Relaxed structures: Fe6PtAu

In Fe6PtAu, every Au atom was replaced by Cu, Pd or Ag. Each began in the structure of Fe6PtAu, and the atoms and the lattice relaxed within its symmetry.

Fe6PtCu (P4/mmm), held on the lattice of Fe6PtAu, spin-polarized, relaxed in PBEsol:
{"group": "P4/mmm", "cell": {"a": 3.697, "c": 7.377}, "sites": [["Cu", "1d", 0.5, 0.5, 0.5], ["Fe", "1a", 0, 0, 0], ["Fe", "1b", 0, 0, 0.5], ["Fe", "4i", 0, 0.5, 0.2598], ["Pt", "1c", 0.5, 0.5, 0]]}
